Crystal record: Na3NbS4 (I-43m)

This crystal was built from Na3SbS4 (I-43m) by replacing Sb by Nb.

The geometry is from r2SCAN (VASP, 450 eV cutoff) under symmetry constraints. Single-point runs followed with the hybrid HSE06@PBE (GPAW). Values from the machine-learned potential PET-OMat-S and revTPSS (VASP) follow a separate relaxation.

Computing times, on virtual CPUs of a shared server
Method | k-points | One run
r2SCAN (VASP) | 5×5×5 | not given
r2SCAN (GPAW) | 5×5×5 | 2.1 min on 2 CPUs
revTPSS (VASP) | 5×5×5 | not given
HSE06@PBE (GPAW) | 3×3×3 | 73 s on 2 CPUs
PET-OMat-S | n/a | under 1 s on 1 CPU
One run is the wall time to compute the 8-atom cell from scratch, at fixed geometry with those k-points, plus any analysis of its bands, orbitals and charges, which differs between methods.

A machine-learned potential finds that this structure, once disturbed, distorts and gains at least 5 meV per atom. The HSE06@PBE k-mesh misses a band edge, which was reached by a step of 0.51 eV along the r2SCAN bands. The formation energy's elemental references include the S8 molecule.

The crystal is cubic (I-43m). Its primitive cell in POSCAR format:
Na3NbS4
1.0
-3.564 3.564 3.564
3.564 -3.564 3.564
3.564 3.564 -3.564
Na S Nb
3 4 1
Direct
0.5 0.5 0
0.5 0 0.5
0 0.5 0.5
0.6296 0.6296 0.6296
0 0 0.3704
0.3704 0 0
0 0.3704 0
0 0 0

Property | r2SCAN | HSE06@PBE | PET-OMat-S | revTPSS
Band gap (eV) | 2.13 | 2.94 | n/a | 1.91
Formation energy (eV/atom) | −1.303 | n/a | −1.082 | −1.117
Volume per atom (Å³) | 22.63 | n/a | 23.42 | 22.61
Harmonic-mean electron mass (m_e) | 1.164 | n/a | n/a | 1.141
Harmonic-mean hole mass (m_e) | 0.86 | n/a | n/a | 0.84

In r2SCAN the gap is direct; the valence edge is mainly S p; the conduction edge is mainly Nb d.

At 0 K, PET-OMat-S finds it unstable against strain.